Tetragonal Ni6SnAs from first principles

The starting structure is a calculated one from the Alexandria database (agm003774540).

Method
r2SCAN: meta-GGA DFT (our DFT code), gave the structure
PBEsol: plane-wave DFT (our DFT code), relaxed for itself

Computing times, on virtual CPUs of a shared Intel Xeon server
Method | k-points | One run
r2SCAN (our DFT code) | 11×11×5 | 1.7 min on 1 CPU
PBEsol (our DFT code) | 11×11×5 | 60 s on 1 CPU
SCAN (VASP) | 11×11×5 | not given
HSE06 (our DFT code) | 9×9×4 | 75 s on 6 CPUs
HSE12s (our DFT code) | 9×9×4 | 76 s on 6 CPUs
PBEsol+DMFT (w2dynamics) | 14×14×6 | not given
One run is the wall time to compute the 8-atom cell from scratch, at fixed geometry with those k-points, plus any analysis of its bands, orbitals and charges, which differs between methods. DMFT's k-points and times are for primitive cells, which can have fewer atoms, and one run covers its bands and all the iterations of its loop.

The properties listed below are for a state with no moment on Ni. The resistivity is only the part that phonons cause in a perfect, ordered crystal, by the Boltzmann equation with harmonic phonons and no thermal expansion. In tests, half of 74 compounds measured 1.1 to 2 times r2SCAN's value, or 1.2 to 2.1 times PBEsol's, in part from their defects. A quarter measured more, carbides often several times as much, and a few about a third less than was computed. The mean over directions is the inverse of the mean conductivity, and is near a polycrystal's value.

Structure
The crystal is tetragonal (P4/mmm). Its primitive cell in extended XYZ format, in Å:
8
Lattice="3.6242 0 0 0 3.6242 0 0 0 7.2185" pbc="T T T"
Ni 0 0 0
Ni 0 0 3.609
Ni 0 1.812 1.902
Ni 0 1.812 5.316
Ni 1.812 0 1.902
Ni 1.812 0 5.316
As 1.812 1.812 3.609
Sn 1.812 1.812 0

Properties
Method | Formation energy (eV/atom) | Volume per atom (Å³) | Resistivity from phonons at 300 K (mean over directions), in μΩ cm | Bulk modulus (GPa)
r2SCAN | −0.127 | 11.85 | 31.9 | n/a
PBEsol | −0.216 | 11.74 | 29.5 | 201

It has no band gap in r2SCAN, and the states at the Fermi level are mainly Ni d. It has none in HSE06 or HSE12s either. N12 in the program VASP disagrees on the formation energy, giving −0.345 eV/atom. Dynamical mean-field theory (PBEsol+DMFT in w2dynamics; U = 8.5 eV and J = 0.93 eV on Ni d; a static U of 2 eV on As p) describes the paramagnet at 600 K. Such results depend on U and J, and some true Mott insulators stay metals. The paramagnet is a Fermi liquid. It has a mass enhancement of 1.5 and no large unscreened d moment.

Stability
At 0 K, r2SCAN finds no imaginary vibration in a supercell of 256 atoms.